Monoclinic C2H8CdI2N4Se2 from first principles

C2H8CdI2N4Se2 was derived from C2H8CdI2N4S2 (P21/c) by replacing S by Se.

VASP relaxed the cell in HSE06+D3, with PBE PAW potentials (H, C, N, Se, Cd, I_GW), a 520 eV cutoff, Gaussian smearing of 0.02 eV, 25% exact exchange screened at 0.2 1/Å, and energies, forces and stresses corrected to twice the k-points along each axis by r2SCAN's change. A copy was also relaxed with r2SCAN+D3(BJ) (our DFT code).

Computing times, on virtual CPUs of a shared AMD EPYC server
Method | k-points | One run
HSE06+D3 (VASP) | 2×2×2 | not given
r2SCAN+D3(BJ) (our DFT code) | 2×3×2 | 87 s on 6 CPUs
r2SCAN+rVV10 (VASP) | 2×3×2 | not given
DD-RSH-CAM (our DFT code) | 1×2×1 | 49 s on 6 CPUs
One run is the wall time to compute the 76-atom cell from scratch, at fixed geometry with those k-points, plus any analysis of its bands, orbitals and charges, which differs between methods. One run of DD-RSH-CAM (our DFT code) leaves out the run for its permittivity. Semilocal runs correct the energies, forces and stresses of HSE06+D3 (VASP) for a coarse k-mesh, and a single run's time leaves them out.

Spin-orbit coupling is left out of the properties listed below, though the crystal holds I. The formation energy's elemental references include diamond-cubic C and the I2 molecule. HSE06+D3 (VASP): In tests on layered crystals, this functional mostly had a layer's own lattice within 1%, but put the layers 2 to 3% too far apart. The HSE06+D3 k-mesh is coarse, which can put its gap about 0.05 eV off.

Band gap (eV): HSE06+D3 gives 4.07, r2SCAN+D3(BJ) gives 3.40
Formation energy (eV/atom): r2SCAN+D3(BJ) gives −0.351
Volume per atom (Å³): HSE06+D3 gives 16.81, r2SCAN+D3(BJ) gives 16.19

In HSE06+D3 the gap is indirect; the valence edge is mainly Se p. The hybrid DD-RSH-CAM in our DFT code disagrees on the band gap, giving 5.22 eV.

At 0 K, rVV10 in our DFT code finds no imaginary vibration at the zone centre.

data_C2H8CdI2N4Se2
_symmetry_space_group_name_H-M 'P21/c'
_symmetry_Int_Tables_number 14
_cell_length_a 10.679
_cell_length_b 7.707
_cell_length_c 15.528
_cell_angle_alpha 90
_cell_angle_beta 91.52
_cell_angle_gamma 90
loop_
_atom_site_label
_atom_site_fract_x
_atom_site_fract_y
_atom_site_fract_z
H1 0.7181 0.3744 0.0967
H2 0.6939 0.455 0.1991
H3 0.916 0.3645 0.0432
H4 0.0436 0.4299 0.1067
H5 0.3216 0.3633 0.2793
H6 0.1691 0.4294 0.2979
H7 0.4527 0.2911 0.4004
H8 0.3857 0.2259 0.0002
C1 0.1242 0.9435 0.3355
C2 0.2675 0.3556 0.4043
N1 0.7542 0.4166 0.154
N2 0.0488 0.9039 0.3988
N3 0.2538 0.3904 0.3217
N4 0.3752 0.2979 0.4365
Se1 0.0529 0.0373 0.2346
Se2 0.1266 0.3851 0.4732
Cd1 0.2216 0.9768 0.1162
I1 0.2789 0.6261 0.0882
I2 0.4454 0.1392 0.1749